Relaxed structures: Sn3Ge5

In Sn3Ge5, one Sn atom in 12 (site 1 of 3) was replaced by In or Tl. All runs used one cell of 32 atoms, in which the atoms and the lattice relaxed.

Sn3Ge5 (P3m1), relaxed in PBEsol (GPAW):
{"group": "P3m1", "cell": {"a": 4.245, "c": 13.899}, "sites": [["Ge", "1a", 0, 0, 0.0895], ["Ge", "1a", 0, 0, 0.3998], ["Ge", "1a", 0, 0, 0.9135], ["Ge", "1b", "1/3", "2/3", 0.6564], ["Ge", "1c", "2/3", "1/3", 0.3478], ["Sn", "1a", 0, 0, 0.5901], ["Sn", "1b", "1/3", "2/3", 0.8468], ["Sn", "1c", "2/3", "1/3", 0.156]]}

In substituting for Sn (site 1 of 3) in Sn3Ge5 (P3m1), 1 in 12, relaxed in PBEsol (GPAW):
{"group": "P3m1", "cell": {"a": 8.471, "c": 13.926}, "sites": [["Ge", "1a", 0, 0, 0.0866], ["Ge", "1a", 0, 0, 0.5987], ["Ge", "1a", 0, 0, 0.9111], ["Ge", "1b", "1/3", "2/3", 0.6513], ["Ge", "1c", "2/3", "1/3", 0.3451], ["Ge", "3d", 0, 0.5, 0.911], ["Ge", "3d", 0.1642, 0.3284, 0.3433], ["Ge", "3d", 0.3317, 0.1659, 0.6523], ["Ge", "3d", 0.5002, 0.0004, 0.0861], ["Ge", "3d", 0.5003, 0.0007, 0.5995], ["In", "1a", 0, 0, 0.4121], ["Sn", "1b", "1/3", "2/3", 0.8431], ["Sn", "1c", "2/3", "1/3", 0.155], ["Sn", "3d", 0.0041, 0.5021, 0.4088], ["Sn", "3d", 0.1675, 0.335, 0.1548], ["Sn", "3d", 0.334, 0.167, 0.8433]]}

Tl substituting for Sn (site 1 of 3) in Sn3Ge5 (P3m1), 1 in 12, relaxed in PBEsol (GPAW):
{"group": "P3m1", "cell": {"a": 8.478, "c": 13.948}, "sites": [["Ge", "1a", 0, 0, 0.0865], ["Ge", "1a", 0, 0, 0.6017], ["Ge", "1a", 0, 0, 0.9109], ["Ge", "1b", "1/3", "2/3", 0.6517], ["Ge", "1c", "2/3", "1/3", 0.3444], ["Ge", "3d", 0.0001, 0.5, 0.9108], ["Ge", "3d", 0.1654, 0.3308, 0.342], ["Ge", "3d", 0.3328, 0.1664, 0.653], ["Ge", "3d", 0.5002, 0.0004, 0.5995], ["Ge", "3d", 0.5003, 0.0006, 0.0857], ["Sn", "1b", "1/3", "2/3", 0.8434], ["Sn", "1c", "2/3", "1/3", 0.1543], ["Sn", "3d", 0.0033, 0.5017, 0.4089], ["Sn", "3d", 0.1677, 0.3353, 0.1538], ["Sn", "3d", 0.3342, 0.1671, 0.8438], ["Tl", "1a", 0, 0, 0.4142]]}
